Relaxed structures: In2SnGeGa2Se6

Biaxial strain was applied to In2SnGeGa2Se6 in the (001) plane. Positive strain is tensile. Indices refer to the conventional cell of the ordered crystal (Amm2). On the tetragonal axes of the simpler crystal in which Sn and Ge aren't told apart, (001) is of the type {001}. The atoms and the rest of the lattice relaxed, so that the only stress is the imposed one.

In2SnGeGa2Se6 (Amm2), relaxed in r2SCAN:
{"group": "Amm2", "cell": {"a": 5.694, "b": 5.686, "c": 17.697}, "sites": [["Ga", "2a", 0, 0, 0.6641], ["Ga", "2b", 0.5, 0, 0.1661], ["Ge", "2a", 0, 0, 0.3212], ["In", "2a", 0, 0, 0.9944], ["In", "2b", 0.5, 0, 0.497], ["Se", "2a", 0, 0, 0.1754], ["Se", "2a", 0, 0, 0.5084], ["Se", "2a", 0, 0, 0.8336], ["Se", "2b", 0.5, 0, 0.0088], ["Se", "2b", 0.5, 0, 0.3343], ["Se", "2b", 0.5, 0, 0.669], ["Sn", "2b", 0.5, 0, 0.8277]]}

In2SnGeGa2Se6 (Amm2), relaxed in PBEsol:
{"group": "Amm2", "cell": {"a": 5.655, "b": 5.66, "c": 17.261}, "sites": [["Ga", "2a", 0, 0, 0.3344], ["Ga", "2b", 0.5, 0, 0.8326], ["Ge", "2a", 0, 0, 0.6735], ["In", "2a", 0, 0, 0.9997], ["In", "2b", 0.5, 0, 0.5006], ["Se", "2a", 0, 0, 0.1686], ["Se", "2a", 0, 0, 0.4978], ["Se", "2a", 0, 0, 0.8277], ["Se", "2b", 0.5, 0, 0.3336], ["Se", "2b", 0.5, 0, 0.6688], ["Se", "2b", 0.5, 0, 0.9936], ["Sn", "2b", 0.5, 0, 0.1692]]}

In2SnGeGa2Se6 (Amm2), +0.75% biaxial strain in the (001) plane, relaxed in r2SCAN:
{"group": "Amm2", "cell": {"a": 5.736, "b": 5.729, "c": 17.513}, "sites": [["Ga", "2a", 0, 0, 0.6646], ["Ga", "2b", 0.5, 0, 0.1667], ["Ge", "2a", 0, 0, 0.3218], ["In", "2a", 0, 0, 0.9965], ["In", "2b", 0.5, 0, 0.4987], ["Se", "2a", 0, 0, 0.1741], ["Se", "2a", 0, 0, 0.5072], ["Se", "2a", 0, 0, 0.8329], ["Se", "2b", 0.5, 0, 0.0072], ["Se", "2b", 0.5, 0, 0.3338], ["Se", "2b", 0.5, 0, 0.6675], ["Sn", "2b", 0.5, 0, 0.8289]]}

In2SnGeGa2Se6 (Amm2), +0.75% biaxial strain in the (001) plane, relaxed in PBEsol:
{"group": "Amm2", "cell": {"a": 5.697, "b": 5.702, "c": 17.138}, "sites": [["Ga", "2a", 0, 0, 0.3344], ["Ga", "2b", 0.5, 0, 0.8327], ["Ge", "2a", 0, 0, 0.6726], ["In", "2a", 0, 0, 0.9988], ["In", "2b", 0.5, 0, 0.5003], ["Se", "2a", 0, 0, 0.1686], ["Se", "2a", 0, 0, 0.4983], ["Se", "2a", 0, 0, 0.8282], ["Se", "2b", 0.5, 0, 0.3344], ["Se", "2b", 0.5, 0, 0.6688], ["Se", "2b", 0.5, 0, 0.994], ["Sn", "2b", 0.5, 0, 0.1689]]}

In2SnGeGa2Se6 (Amm2), +1.5% biaxial strain in the (001) plane, relaxed in r2SCAN:
{"group": "Amm2", "cell": {"a": 5.779, "b": 5.772, "c": 17.339}, "sites": [["Ga", "2a", 0, 0, 0.6649], ["Ga", "2b", 0.5, 0, 0.1668], ["Ge", "2a", 0, 0, 0.3227], ["In", "2a", 0, 0, 0.9984], ["In", "2b", 0.5, 0, 0.4998], ["Se", "2a", 0, 0, 0.1732], ["Se", "2a", 0, 0, 0.5061], ["Se", "2a", 0, 0, 0.8324], ["Se", "2b", 0.5, 0, 0.0059], ["Se", "2b", 0.5, 0, 0.3338], ["Se", "2b", 0.5, 0, 0.6661], ["Sn", "2b", 0.5, 0, 0.8299]]}

In2SnGeGa2Se6 (Amm2), +1.5% biaxial strain in the (001) plane, relaxed in PBEsol:
{"group": "Amm2", "cell": {"a": 5.739, "b": 5.744, "c": 17.009}, "sites": [["Ga", "2a", 0, 0, 0.3344], ["Ga", "2b", 0.5, 0, 0.8328], ["Ge", "2a", 0, 0, 0.672], ["In", "2a", 0, 0, 0.9983], ["In", "2b", 0.5, 0, 0.5003], ["Se", "2a", 0, 0, 0.1686], ["Se", "2a", 0, 0, 0.4987], ["Se", "2a", 0, 0, 0.8284], ["Se", "2b", 0.5, 0, 0.335], ["Se", "2b", 0.5, 0, 0.6687], ["Se", "2b", 0.5, 0, 0.9943], ["Sn", "2b", 0.5, 0, 0.1686]]}

In2SnGeGa2Se6 (Amm2), +2.25% biaxial strain in the (001) plane, relaxed in r2SCAN:
{"group": "Amm2", "cell": {"a": 5.822, "b": 5.814, "c": 17.169}, "sites": [["Ga", "2a", 0, 0, 0.6652], ["Ga", "2b", 0.5, 0, 0.1668], ["Ge", "2a", 0, 0, 0.3239], ["In", "2a", 0, 0, 0.9999], ["In", "2b", 0.5, 0, 0.5002], ["Se", "2a", 0, 0, 0.1727], ["Se", "2a", 0, 0, 0.5053], ["Se", "2a", 0, 0, 0.8319], ["Se", "2b", 0.5, 0, 0.0049], ["Se", "2b", 0.5, 0, 0.3339], ["Se", "2b", 0.5, 0, 0.6647], ["Sn", "2b", 0.5, 0, 0.8306]]}

In2SnGeGa2Se6 (Amm2), +2.25% biaxial strain in the (001) plane, relaxed in PBEsol:
{"group": "Amm2", "cell": {"a": 5.782, "b": 5.787, "c": 16.902}, "sites": [["Ga", "2a", 0, 0, 0.3344], ["Ga", "2b", 0.5, 0, 0.8329], ["Ge", "2a", 0, 0, 0.6715], ["In", "2a", 0, 0, 0.998], ["In", "2b", 0.5, 0, 0.5003], ["Se", "2a", 0, 0, 0.1685], ["Se", "2a", 0, 0, 0.4989], ["Se", "2a", 0, 0, 0.8287], ["Se", "2b", 0.5, 0, 0.3354], ["Se", "2b", 0.5, 0, 0.6685], ["Se", "2b", 0.5, 0, 0.9946], ["Sn", "2b", 0.5, 0, 0.1684]]}

In2SnGeGa2Se6 (Amm2), +2.25% biaxial strain in the (001) plane, other dimensions held, relaxed in r2SCAN:
{"group": "Amm2", "cell": {"a": 5.822, "b": 5.814, "c": 17.702}, "sites": [["Ga", "2a", 0, 0, 0.664], ["Ga", "2b", 0.5, 0, 0.1659], ["Ge", "2a", 0, 0, 0.3204], ["In", "2a", 0, 0, 0.9946], ["In", "2b", 0.5, 0, 0.4981], ["Se", "2a", 0, 0, 0.1755], ["Se", "2a", 0, 0, 0.509], ["Se", "2a", 0, 0, 0.8335], ["Se", "2b", 0.5, 0, 0.0077], ["Se", "2b", 0.5, 0, 0.3353], ["Se", "2b", 0.5, 0, 0.6679], ["Sn", "2b", 0.5, 0, 0.8281]]}

In2SnGeGa2Se6 (Amm2), +2.25% biaxial strain in the (001) plane, other dimensions held, relaxed in PBEsol:
{"group": "Amm2", "cell": {"a": 5.782, "b": 5.787, "c": 17.261}, "sites": [["Ga", "2a", 0, 0, 0.3346], ["Ga", "2b", 0.5, 0, 0.8329], ["Ge", "2a", 0, 0, 0.6739], ["In", "2a", 0, 0, 0.9994], ["In", "2b", 0.5, 0, 0.5], ["Se", "2a", 0, 0, 0.1683], ["Se", "2a", 0, 0, 0.4974], ["Se", "2a", 0, 0, 0.8277], ["Se", "2b", 0.5, 0, 0.3346], ["Se", "2b", 0.5, 0, 0.6679], ["Se", "2b", 0.5, 0, 0.9943], ["Sn", "2b", 0.5, 0, 0.1691]]}
